Computed properties of Hf4C3Se (Cmmm)

Hf4C3Se was built from Hf4C3O (Cmmm) by replacing O by Se.

r2SCAN: meta-GGA DFT (VASP), gave the structure
PBEsol: plane-wave DFT (VASP), relaxed for itself
MACE-MPA-0: machine-learned potential, relaxed for itself
rMS-RPBEl: meta-GGA DFT (VASP), relaxed for itself

Computing times, on virtual CPUs of a shared AMD EPYC server
Method | k-points | One run
r2SCAN (VASP) | 7×7×11 | 4.7 min on 2 CPUs
PBEsol (VASP) | 7×7×11 | 4.9 min on 1 CPU
rSCAN (VASP) | 7×7×11 | 6 min on 2 CPUs
rMS-RPBEl (VASP) | 7×7×11 | 4.3 min on 2 CPUs
HSE06 (VASP) | 6×6×10 | 33 min on 16 CPUs
MACE-MPA-0 | n/a | under 1 s on 1 CPU
One run is the wall time to compute the 8-atom cell from scratch, at fixed geometry with those k-points, plus any analysis of its bands, orbitals and charges, which differs between methods. HSE06 (VASP) takes its exact exchange from every second k-point along each axis.

The formation energy's elemental references include diamond-cubic C. rMS-RPBEl is a regularised meta-GGA “made simple”, meant for molecules on metals. The density of states is a broadened average over interpolated bands, and can be 20% or more from the value at the Fermi level itself.

data_Hf4C3Se
_symmetry_space_group_name_H-M 'Cmmm'
_symmetry_Int_Tables_number 65
_cell_length_a 6.935
_cell_length_b 9.682
_cell_length_c 3.372
_cell_angle_alpha 90
_cell_angle_beta 90
_cell_angle_gamma 90
loop_
_atom_site_label
_atom_site_fract_x
_atom_site_fract_y
_atom_site_fract_z
C1 0 0.5 0.5
C2 0.25 0.25 0
Se1 0 0 0.5
Hf1 0.2852 0 0
Hf2 0 0.2654 0.5

Property | r2SCAN | PBEsol | MACE-MPA-0 | rMS-RPBEl
Formation energy (eV/atom) | −1.049 | −0.933 | −0.975 | −0.874
Volume per atom (Å³) | 14.15 | 13.88 | 14.22 | 14.16
Bulk modulus (GPa) | 210 | 213 | 219 | n/a
Density of states at E_F (states/eV per atom) | 0.23 | 0.25 | n/a | 0.24
Shear modulus (GPa) | 139 | 138 | 120 | n/a
Debye temperature from elasticity (K) | 461 | 458 | 431 | n/a

It has no band gap in r2SCAN, and the states at the Fermi level are mainly Hf d. It has none in HSE06 either.

At 0 K, MACE-MPA-0 finds no imaginary vibration in a supercell of 16 atoms.